Relaxed structures: CuTiO2

Biaxial strain was applied to CuTiO2 in the (0001) plane. Positive strain is tensile. The atoms and the rest of the lattice relaxed, so that the only stress is the imposed one.

CuTiO2 (R-3m), +1.5% biaxial strain in the (0001) plane, relaxed in PBEsol (VASP):
{"group": "R-3m", "cell": {"a": 2.957, "c": 17.73}, "sites": [["Cu", "3b", 0, 0, 0.5], ["O", "6c", 0, 0, 0.3954], ["Ti", "3a", 0, 0, 0]]}

CuTiO2 (R-3m), +3% biaxial strain in the (0001) plane, relaxed in PBEsol (VASP):
{"group": "C2/m", "cell": {"a": 5.197, "b": 3.001, "c": 6.106, "beta": 106.48}, "sites": [["Cu", "2d", 0, 0.5, 0.5], ["O", "4i", 0.1053, 0.5, 0.8158], ["Ti", "2a", 0, 0, 0]]}

CuTiO2 (R-3m), +4.5% biaxial strain in the (0001) plane, relaxed in PBEsol (VASP):
{"group": "C2/m", "cell": {"a": 5.273, "b": 3.045, "c": 6.053, "beta": 106.87}, "sites": [["Cu", "2d", 0, 0.5, 0.5], ["O", "4i", 0.106, 0.5, 0.8179], ["Ti", "2a", 0, 0, 0]]}

CuTiO2 (R-3m), +4.5% biaxial strain in the (0001) plane, other dimensions held, relaxed in PBEsol (VASP):
{"group": "R-3m", "cell": {"a": 3.045, "c": 17.883}, "sites": [["Cu", "3b", 0, 0, 0.5], ["O", "6c", 0, 0, 0.3942], ["Ti", "3a", 0, 0, 0]]}
